Orthorhombic Mg4Cd4S4TeSe3 from first principles

This crystal was built from HgZnSSe (Pmm2; itself made from Zn2SSe by substitution) by replacing Zn by Cd, then replacing Hg by Mg, then replacing 25% of the Se by Te in an ordered pattern.

We optimised the atoms and lattice with plane-wave PBEsol in our DFT code, keeping the symmetry. We then ran the hybrid PBE0@PBE (GPAW) on the result. For comparison we relaxed it with the machine-learned potential PET-OMAD-S.

Computing times, on virtual CPUs of a shared Intel Xeon (Granite Rapids) server
Method | k-points | One run
PBEsol (our DFT code) | 4×4×4 | 4 min on 1 CPU
r2SCAN+rVV10 (our DFT code) | 4×4×4 | 83 s on 2 CPUs
PBE0@PBE (GPAW) | 2×2×2 | not given
PET-OMAD-S | n/a | under 1 s on 1 CPU
One run is the wall time to compute the 16-atom cell from scratch, at fixed geometry with those k-points, plus any analysis of its bands, orbitals and charges, which differs between methods.

Spin-orbit coupling is left out of the properties listed below, though the crystal holds Te. The formation energy's elemental references include the S8 molecule.

The crystal is orthorhombic, Imm2 (No. 44), with a = 8.409 Å, b = 8.423 Å, c = 11.752 Å. Its sites are S 8e (0.249, 0.251, 0.4946); Cd 4c (0.257, 0, 0.6141), 4c (0.249, 0, 0.1187); Te 2a (0, 0, 0.7559); Se 2a (0, 0, 0.2541), 2b (1/2, 0, 0.2529), 2b (0, 1/2, 0.2540); Mg 4d (0, 0.263, 0.8889), 4d (0, 0.250, 0.3806).

Property | Method and value
Band gap (eV) | PBEsol gives 1.19, PBE0@PBE gives 2.83
Formation energy (eV/atom) | PBEsol gives −0.905, PET-OMAD-S gives −0.901
Volume per atom (Å³) | PBEsol gives 26.01, PET-OMAD-S gives 26.03
Bulk modulus (GPa) | PET-OMAD-S gives 50
Harmonic-mean electron mass (m_e) | PBEsol gives 0.162
Harmonic-mean hole mass (m_e) | PBEsol gives 0.39

In PBEsol the gap is direct in this ordered cell; the valence edge is mainly Te p and Se p.

At 0 K, PET-OMAD-S finds no imaginary vibration at the zone centre. Its PBEsol energy of mixing from MgCdSSe and MgCdSTe in the Pmm2 structure is +5 meV/atom.